Crystal record: HgSnSTe (P2/m)

HgSnSTe was derived from PbSnSTe (P2/m; itself made from PbSnTe2 by substitution) by replacing Pb by Hg.

How was it computed?
Structure relaxed by r2SCAN in the program VASP. Relaxed separately: PBEsol (VASP) and the machine-learned potential PET-OMAD-S.

Computing times, on virtual CPUs of a shared Intel Xeon server
Method | k-points | One run
r2SCAN (VASP) | 6×9×6 | not given
r2SCAN (GPAW) | 6×9×6 | 5.5 min on 8 CPUs
PBEsol (VASP) | 6×9×6 | not given
HSE06 (VASP) | 3×5×3 | not given
HSE03 (VASP) | 3×5×3 | not given
PET-OMAD-S | n/a | under 1 s on 1 CPU
One run is the wall time to compute the 8-atom cell from scratch, at fixed geometry with those k-points, plus any analysis of its bands, orbitals and charges, which differs between methods.

A machine-learned potential finds that this structure, once disturbed, distorts and gains at least 53 meV per atom. The formation energy's elemental references include the S8 molecule. The density of states is a broadened average over interpolated bands, and can be 20% or more from the value at the Fermi level itself.

What does the calculation predict?
Formation energy (eV/atom): r2SCAN gives −0.170, PBEsol gives −0.195, PET-OMAD-S gives −0.214
Volume per atom (Å³): r2SCAN gives 26.26, PBEsol gives 25.27, PET-OMAD-S gives 25.09
Bulk modulus (GPa): PET-OMAD-S gives 54
Density of states at E_F (states/eV per atom): r2SCAN gives 0.25, PBEsol gives 0.29

It has no band gap in r2SCAN.

What is known of its stability?
At 0 K, PET-OMAD-S finds a vibration that is very soft or unstable.

Where are the atoms?
data_HgSnSTe
_symmetry_space_group_name_H-M 'P2/m'
_symmetry_Int_Tables_number 10
_cell_length_a 7.25
_cell_length_b 4.222
_cell_length_c 7.287
_cell_angle_alpha 90
_cell_angle_beta 109.67
_cell_angle_gamma 90
loop_
_atom_site_label
_atom_site_fract_x
_atom_site_fract_y
_atom_site_fract_z
S1 0.5 0.5 0.5
S2 0.5 0 0
Sn1 0.7176 0.5 0.2438
Te1 0 0 0.5
Te2 0 0.5 0
Hg1 0.2623 0 0.2548